Relaxed structures: SnPb2S3

A uniaxial stress strained SnPb2S3 along [001]. Positive strain is tensile. The atoms and the rest of the lattice relaxed, so that the only stress is the imposed one.

SnPb2S3 (I4/mmm), -1.5% uniaxial strain along [001], relaxed in PBE (ABINIT):
{"group": "I4/mmm", "cell": {"a": 4.223, "c": 17.611}, "sites": [["Pb", "4e", 0, 0, 0.1661], ["S", "2a", 0, 0, 0], ["S", "4e", 0, 0, 0.3365], ["Sn", "2b", 0, 0, 0.5]]}

SnPb2S3 (I4/mmm), -0.75% uniaxial strain along [001], relaxed in PBE (ABINIT):
{"group": "I4/mmm", "cell": {"a": 4.219, "c": 17.745}, "sites": [["Pb", "4e", 0, 0, 0.166], ["S", "2a", 0, 0, 0], ["S", "4e", 0, 0, 0.3365], ["Sn", "2b", 0, 0, 0.5]]}

SnPb2S3 (I4/mmm), +0.75% uniaxial strain along [001], relaxed in PBE (ABINIT):
{"group": "I4/mmm", "cell": {"a": 4.213, "c": 18.013}, "sites": [["Pb", "4e", 0, 0, 0.1657], ["S", "2a", 0, 0, 0], ["S", "4e", 0, 0, 0.3368], ["Sn", "2b", 0, 0, 0.5]]}

SnPb2S3 (I4/mmm), +1.5% uniaxial strain along [001], relaxed in PBE (ABINIT):
{"group": "I4/mmm", "cell": {"a": 4.209, "c": 18.147}, "sites": [["Pb", "4e", 0, 0, 0.1654], ["S", "2a", 0, 0, 0], ["S", "4e", 0, 0, 0.3371], ["Sn", "2b", 0, 0, 0.5]]}

SnPb2S3 (I4/mmm), +1.5% uniaxial strain along [001], other dimensions held, relaxed in PBE (ABINIT):
{"group": "I4/mmm", "cell": {"a": 4.216, "c": 18.147}, "sites": [["Pb", "4e", 0, 0, 0.1654], ["S", "2a", 0, 0, 0], ["S", "4e", 0, 0, 0.337], ["Sn", "2b", 0, 0, 0.5]]}
